Relaxed structures: Ga5AlSb6

Biaxial strain was applied to Ga5AlSb6 in the (11-20) plane. Positive strain is tensile. Indices refer to the conventional cell of the ordered crystal (P3m1). On the cubic axes of the simpler crystal in which Al and Ga aren't told apart, (11-20) is of the type {110}. The atoms and the rest of the lattice relaxed, so that the only stress is the imposed one.

Ga5AlSb6 (P3m1), -1.5% biaxial strain in the (11-20) plane, relaxed in r2SCAN (VASP):
{"group": "Cm", "cell": {"a": 7.418, "b": 4.384, "c": 20.902, "beta": 90.0}, "sites": [["Al", "2a", 0.3318, 0, 0.6672], ["Ga", "2a", 0.1657, 0.5, 0.3332], ["Ga", "2a", 0.1661, 0.5, 0.8346], ["Ga", "2a", 0.3325, 0, 0.1671], ["Ga", "2a", 0.4985, 0.5, 0.4994], ["Ga", "2a", 0.4986, 0.5, 0.0009], ["Sb", "2a", 0.0013, 0, 0.3739], ["Sb", "2a", 0.0015, 0, 0.8753], ["Sb", "2a", 0.1676, 0.5, 0.7086], ["Sb", "2a", 0.1681, 0.5, 0.2077], ["Sb", "2a", 0.3341, 0, 0.5406], ["Sb", "2a", 0.3342, 0, 0.0415]]}

Ga5AlSb6 (P3m1), -1.5% biaxial strain in the (11-20) plane, relaxed in PBEsol (VASP):
{"group": "Cm", "cell": {"a": 7.39, "b": 4.375, "c": 20.854, "beta": 90.0}, "sites": [["Al", "2a", 0.3319, 0, 0.6671], ["Ga", "2a", 0.1651, 0.5, 0.8346], ["Ga", "2a", 0.1656, 0.5, 0.3333], ["Ga", "2a", 0.3321, 0, 0.1671], ["Ga", "2a", 0.4987, 0.5, 0.4994], ["Ga", "2a", 0.4988, 0.5, 0.0009], ["Sb", "2a", 0.0009, 0, 0.8753], ["Sb", "2a", 0.0015, 0, 0.3739], ["Sb", "2a", 0.168, 0.5, 0.2078], ["Sb", "2a", 0.1681, 0.5, 0.7088], ["Sb", "2a", 0.3346, 0, 0.5404], ["Sb", "2a", 0.3347, 0, 0.0415]]}

Ga5AlSb6 (P3m1), -0.75% biaxial strain in the (11-20) plane, relaxed in r2SCAN (VASP):
{"group": "Cm", "cell": {"a": 7.474, "b": 4.365, "c": 21.061, "beta": 90.0}, "sites": [["Al", "2a", 0.3328, 0, 0.667], ["Ga", "2a", 0.1663, 0.5, 0.8342], ["Ga", "2a", 0.1663, 0.5, 0.3334], ["Ga", "2a", 0.3328, 0, 0.167], ["Ga", "2a", 0.4991, 0.5, 0.0005], ["Ga", "2a", 0.4993, 0.5, 0.4995], ["Sb", "2a", 0.0007, 0, 0.8752], ["Sb", "2a", 0.0007, 0, 0.3743], ["Sb", "2a", 0.1672, 0.5, 0.208], ["Sb", "2a", 0.1674, 0.5, 0.7086], ["Sb", "2a", 0.3336, 0, 0.0416], ["Sb", "2a", 0.3338, 0, 0.5408]]}

Ga5AlSb6 (P3m1), -0.75% biaxial strain in the (11-20) plane, relaxed in PBEsol (VASP):
{"group": "Cm", "cell": {"a": 7.446, "b": 4.352, "c": 21.013, "beta": 90.0}, "sites": [["Al", "2a", 0.3326, 0, 0.6669], ["Ga", "2a", 0.166, 0.5, 0.8344], ["Ga", "2a", 0.1661, 0.5, 0.3332], ["Ga", "2a", 0.3327, 0, 0.1669], ["Ga", "2a", 0.4993, 0.5, 0.4993], ["Ga", "2a", 0.4995, 0.5, 0.0007], ["Sb", "2a", 0.0006, 0, 0.8754], ["Sb", "2a", 0.0007, 0, 0.3741], ["Sb", "2a", 0.1672, 0.5, 0.2079], ["Sb", "2a", 0.1673, 0.5, 0.7089], ["Sb", "2a", 0.3339, 0, 0.5405], ["Sb", "2a", 0.334, 0, 0.0417]]}

Ga5AlSb6 (P3m1), +0.75% biaxial strain in the (11-20) plane, relaxed in r2SCAN (VASP):
{"group": "Cm", "cell": {"a": 7.587, "b": 4.33, "c": 21.38, "beta": 90.0}, "sites": [["Al", "2a", 0.1663, 0.5, 0.3333], ["Ga", "2a", 0.1657, 0.5, 0.8333], ["Ga", "2a", 0.333, 0, 0.667], ["Ga", "2a", 0.3331, 0, 0.1661], ["Ga", "2a", 0.4994, 0.5, 0.9997], ["Ga", "2a", 0.4994, 0.5, 0.5009], ["Sb", "2a", 0.0007, 0, 0.6255], ["Sb", "2a", 0.0007, 0, 0.1244], ["Sb", "2a", 0.167, 0.5, 0.9581], ["Sb", "2a", 0.1671, 0.5, 0.459], ["Sb", "2a", 0.3334, 0, 0.7917], ["Sb", "2a", 0.3341, 0, 0.291]]}

Ga5AlSb6 (P3m1), +0.75% biaxial strain in the (11-20) plane, relaxed in PBEsol (VASP):
{"group": "Cm", "cell": {"a": 7.558, "b": 4.314, "c": 21.33, "beta": 90.0}, "sites": [["Al", "2a", 0.1661, 0.5, 0.3334], ["Ga", "2a", 0.1661, 0.5, 0.8333], ["Ga", "2a", 0.3327, 0, 0.6671], ["Ga", "2a", 0.3328, 0, 0.1659], ["Ga", "2a", 0.4993, 0.5, 0.501], ["Ga", "2a", 0.4995, 0.5, 0.9997], ["Sb", "2a", 0.0005, 0, 0.6255], ["Sb", "2a", 0.0006, 0, 0.1243], ["Sb", "2a", 0.1671, 0.5, 0.4592], ["Sb", "2a", 0.1673, 0.5, 0.958], ["Sb", "2a", 0.3339, 0, 0.7917], ["Sb", "2a", 0.334, 0, 0.2908]]}

Ga5AlSb6 (P3m1), +1.5% biaxial strain in the (11-20) plane, relaxed in r2SCAN (VASP):
{"group": "Cm", "cell": {"a": 7.644, "b": 4.314, "c": 21.539, "beta": 90.0}, "sites": [["Al", "2a", 0.1659, 0.5, "1/3"], ["Ga", "2a", 0.1649, 0.5, 0.8335], ["Ga", "2a", 0.3324, 0, 0.6672], ["Ga", "2a", 0.333, 0, 0.1662], ["Ga", "2a", 0.4988, 0.5, 0.9999], ["Ga", "2a", 0.4992, 0.5, 0.501], ["Sb", "2a", 0.001, 0, 0.6254], ["Sb", "2a", 0.0014, 0, 0.1243], ["Sb", "2a", 0.1673, 0.5, 0.958], ["Sb", "2a", 0.1678, 0.5, 0.4588], ["Sb", "2a", 0.3335, 0, 0.7917], ["Sb", "2a", 0.3347, 0, 0.2909]]}

Ga5AlSb6 (P3m1), +1.5% biaxial strain in the (11-20) plane, relaxed in PBEsol (VASP):
{"group": "Cm", "cell": {"a": 7.615, "b": 4.298, "c": 21.489, "beta": 90.0}, "sites": [["Al", "2a", 0.1655, 0.5, 0.3336], ["Ga", "2a", 0.1654, 0.5, 0.8335], ["Ga", "2a", 0.332, 0, 0.6672], ["Ga", "2a", 0.3322, 0, 0.1661], ["Ga", "2a", 0.4987, 0.5, 0.9999], ["Ga", "2a", 0.499, 0.5, 0.5011], ["Sb", "2a", 0.0011, 0, 0.6253], ["Sb", "2a", 0.0012, 0, 0.1242], ["Sb", "2a", 0.1679, 0.5, 0.9578], ["Sb", "2a", 0.1679, 0.5, 0.459], ["Sb", "2a", 0.3345, 0, 0.7915], ["Sb", "2a", 0.3346, 0, 0.2907]]}

Ga5AlSb6 (P3m1), +1.5% biaxial strain in the (11-20) plane, other dimensions held, relaxed in r2SCAN (VASP):
{"group": "Cm", "cell": {"a": 7.644, "b": 4.348, "c": 21.539, "beta": 90.0}, "sites": [["Al", "2a", 0.1662, 0.5, 0.3332], ["Ga", "2a", 0.1652, 0.5, 0.8334], ["Ga", "2a", 0.3327, 0, 0.6671], ["Ga", "2a", 0.3332, 0, 0.1661], ["Ga", "2a", 0.4993, 0.5, 0.9998], ["Ga", "2a", 0.4999, 0.5, 0.5009], ["Sb", "2a", 0.0006, 0, 0.6254], ["Sb", "2a", 0.001, 0, 0.1244], ["Sb", "2a", 0.1671, 0.5, 0.9581], ["Sb", "2a", 0.1677, 0.5, 0.4589], ["Sb", "2a", 0.3331, 0, 0.7917], ["Sb", "2a", 0.3342, 0, 0.291]]}

Ga5AlSb6 (P3m1), +1.5% biaxial strain in the (11-20) plane, other dimensions held, relaxed in PBEsol (VASP):
{"group": "Cm", "cell": {"a": 7.615, "b": 4.331, "c": 21.489, "beta": 90.0}, "sites": [["Al", "2a", 0.1658, 0.5, 0.3335], ["Ga", "2a", 0.1656, 0.5, 0.8334], ["Ga", "2a", 0.3324, 0, 0.6671], ["Ga", "2a", 0.3326, 0, 0.1661], ["Ga", "2a", 0.4992, 0.5, 0.9998], ["Ga", "2a", 0.4993, 0.5, 0.501], ["Sb", "2a", 0.0008, 0, 0.6254], ["Sb", "2a", 0.001, 0, 0.1243], ["Sb", "2a", 0.1675, 0.5, 0.4591], ["Sb", "2a", 0.1676, 0.5, 0.9579], ["Sb", "2a", 0.3341, 0, 0.7916], ["Sb", "2a", 0.3341, 0, 0.2908]]}
